Relaxed structures: Si2CGe

Films of Si2CGe with (11-20) faces were cut to different thicknesses. Each has the bulk's composition, and bare surfaces. Indices refer to the conventional cell of the ordered crystal (R3m). The in-plane lattice was held at the bulk's, and all atoms relaxed.

Si2CGe (R3m), relaxed in PBEsol (GPAW):
{"group": "R3m", "cell": {"a": 3.374, "c": 18.093}, "sites": [["C", "3a", 0, 0, 0.9998], ["Ge", "3a", 0, 0, 0.494], ["Si", "3a", 0, 0, 0.362], ["Si", "3a", 0, 0, 0.8942]]}

The (11-20) surface of Si2CGe (R3m), 5.1 Å film, relaxed in PBEsol (GPAW):
12
Lattice="6.3375 0.0059 0 -1.8015 5.5595 0 0 0 16.3692" pbc="T T F"
Ge 3.147 0.286 5.833
Si 0.897 3.581 6.636
C -0.677 2.701 6.738
Si 5.277 0.899 6.968
Si 1.971 0.146 8.185
Ge 2.469 2.514 8.185
Si 4.708 3.448 8.185
C -1.721 5.394 8.185
Si 5.277 0.899 9.401
C -0.677 2.701 9.631
Si 0.897 3.581 9.733
Ge 3.147 0.286 10.537

The (11-20) surface of Si2CGe (R3m), 6.7 Å film, relaxed in PBEsol (GPAW):
16
Lattice="6.3375 0.0059 0 -1.8015 5.5595 0 0 0 18.0538" pbc="T T F"
Ge 3.141 0.267 5.663
Si 0.872 3.645 6.658
C -0.696 2.702 6.86
Si 5.262 0.917 6.977
Si 1.956 0.307 7.913
C -1.733 5.481 8.144
Ge 2.398 2.654 8.187
Si 4.676 3.505 8.23
Si 5.577 0.726 9.824
C -0.832 2.701 9.91
Ge 1.497 5.434 9.867
Si 1.055 3.087 10.141
Si 4.361 3.697 11.076
C -1.596 5.482 11.194
Si 1.772 0.865 11.396
Ge 2.241 3.047 12.391

The (11-20) surface of Si2CGe (R3m), 8.4 Å film, relaxed in PBEsol (GPAW):
20
Lattice="6.3375 0.0059 0 -1.8015 5.5595 0 0 0 19.7384" pbc="T T F"
Ge 3.14 0.385 5.717
Si 0.814 3.704 6.595
C -0.711 2.725 6.83
Si 5.226 0.952 7.05
Si 1.923 0.298 7.971
Ge 2.42 2.636 7.986
Si 4.679 3.485 8.24
C -1.753 5.469 8.253
Si 5.6 0.737 9.869
C -0.826 2.753 9.869
Si 1.04 3.181 9.869
Ge 1.499 5.497 9.869
Si 4.679 3.485 11.498
C -1.753 5.469 11.485
Si 1.923 0.298 11.768
Ge 2.42 2.636 11.752
Si 5.226 0.952 12.688
C -0.711 2.725 12.908
Si 0.814 3.704 13.144
Ge 3.14 0.385 14.021

The (11-20) surface of Si2CGe (R3m), 10.1 Å film, relaxed in PBEsol (GPAW):
24
Lattice="6.3375 0.0059 0 -1.8015 5.5595 0 0 0 21.4229" pbc="T T F"
Ge 3.134 0.309 5.593
Si 0.804 3.694 6.587
C -0.714 2.719 6.904
Si 5.18 0.94 7.06
Si 1.897 0.364 7.814
Ge 2.39 2.696 8.038
C -1.753 5.491 8.237
Si 4.664 3.507 8.289
Ge 1.495 5.551 9.674
Si 5.608 0.742 9.869
C -0.827 2.756 9.945
Si 1.036 3.231 9.895
Si 1.936 0.451 11.528
C -1.727 5.536 11.478
Si 4.707 3.522 11.553
Ge 2.396 2.771 11.749
Si 5.565 0.727 13.133
C -0.853 2.711 13.186
Ge 1.489 5.475 13.385
Si 0.997 3.144 13.609
Si 4.279 3.72 14.363
C -1.615 5.498 14.519
Si 1.704 0.915 14.836
Ge 2.233 3.088 15.83
